Computed properties of Hf4O (Fdd2)

The starting structure is a calculated one from the Alexandria database (agm003297811).

How was it computed?
The geometry is from r2SCAN (our DFT code, 500 eV cutoff) under symmetry constraints. Single-point runs followed with the hybrid HSE06 (our DFT code). Values from PBEsol (our DFT code) and the machine-learned potential MACE-MPA-0 follow a separate relaxation.

Computing times, on virtual CPUs of a shared AMD EPYC server
Method | k-points | One run
r2SCAN (our DFT code) | 6×6×6 | 2.7 min on 1 CPU
r2SCAN (VASP) | 6×6×6 | not given
PBEsol (our DFT code) | 6×6×6 | 88 s on 1 CPU
r2SCAN+rVV10 (our DFT code) | 6×6×6 | 65 s on 2 CPUs
HSE06 (our DFT code) | 6×6×6 | 1.9 min on 12 CPUs
HISS (our DFT code) | 6×6×6 | 2.1 min on 12 CPUs
MACE-MPA-0 | n/a | under 1 s on 1 CPU
One run is the wall time to compute the 10-atom cell from scratch, at fixed geometry with those k-points, plus any analysis of its bands, orbitals and charges, which differs between methods.

HSE06 tends to make a metal's bands too wide and its moments too large, so a GGA is often nearer to measurement. The density of states is a broadened average over interpolated bands, and can be 20% or more from the value at the Fermi level itself.

What does the calculation predict?
Property | Method and value
Formation energy (eV/atom) | r2SCAN gives −1.174, PBEsol gives −1.132, MACE-MPA-0 gives −1.167
Volume per atom (Å³) | r2SCAN gives 18.26, PBEsol gives 17.82, MACE-MPA-0 gives 18.42
Bulk modulus (GPa) | PBEsol gives 147, MACE-MPA-0 gives 155
Density of states at E_F (states/eV per atom) | r2SCAN gives 0.46, HSE06 gives 0.34, PBEsol gives 0.54
Shear modulus (GPa) | PBEsol gives 78, MACE-MPA-0 gives 55
Debye temperature from elasticity (K) | PBEsol gives 303, MACE-MPA-0 gives 259
Highest phonon at Γ (cm⁻¹) | PBEsol gives 461, MACE-MPA-0 gives 393

It has no band gap in r2SCAN, and the states at the Fermi level are mainly Hf d. It has none in HSE06 or HISS either.

What is known of its stability?
At 0 K, PBEsol finds no imaginary vibration at the zone centre.

Where are the atoms?
{"space_group": "Fdd2 (No. 43)", "abc_angstrom": [10.14, 11.184, 6.44], "angles": [90, 90, 90], "sites": [["O", "8a", 0, 0, 0.497], ["Hf", "16b", 0.3726, 0.0825, 0.2498], ["Hf", "16b", 0.1235, 0.1651, 0.5049]]}